Cubic MgCdAl4O8 from first principles

MgCdAl4O8 was modelled from ZnAl2O4 (Fd-3m) by replacing 50% of the Zn by Mg in an ordered pattern, then replacing Zn by Cd.

Method
PBEsol: plane-wave DFT (VASP), gave the structure
HSE06@PBE: hybrid DFT (GPAW), at the PBEsol geometry
SevenNet-0: machine-learned potential, relaxed for itself

Computing times, on virtual CPUs of a shared server
Method | k-points | One run
PBEsol (VASP) | 6×6×6 | not given
r2SCAN (VASP) | 6×6×6 | not given
HSE06@PBE (GPAW) | 4×4×4 | 7.2 min on 4 CPUs
SevenNet-0 | n/a | under 1 s on 1 CPU
One run is the wall time to compute the 14-atom cell from scratch, at fixed geometry with those k-points, plus any analysis of its bands, orbitals and charges, which differs between methods.

Properties
Property | Method and value
Band gap (eV) | PBEsol gives 3.56, HSE06@PBE gives 5.29
Formation energy (eV/atom) | PBEsol gives −2.803, SevenNet-0 gives −2.722
Volume per atom (Å³) | PBEsol gives 10.07, SevenNet-0 gives 10.31
Bulk modulus (GPa) | SevenNet-0 gives 176
Harmonic-mean electron mass (m_e) | PBEsol gives 0.339
Harmonic-mean hole mass (m_e) | PBEsol gives 1.07

In PBEsol the gap is direct; the valence edge is mainly O p; the conduction edge is mainly O s, Cd s and Al s.

Stability
At 0 K, SevenNet-0 finds no imaginary vibration at the zone centre.

Structure
The crystal is cubic (F-43m). Its primitive cell in POSCAR format:
MgCdAl4O8
1.0
2.9208 -5.059 0
5.8416 0 0
2.9208 -1.6863 4.7697
O Al Mg Cd
8 4 1 1
Direct
0.8892 0.3326 0.8892
0.355 0.355 0.9349
0.355 0.355 0.355
0.9349 0.355 0.355
0.8892 0.8892 0.8892
0.3326 0.8892 0.8892
0.355 0.9349 0.355
0.8892 0.8892 0.3326
0.1248 0.1248 0.1248
0.6257 0.1248 0.1248
0.1248 0.1248 0.6257
0.1248 0.6257 0.1248
0.75 0.75 0.75
0.5 0.5 0.5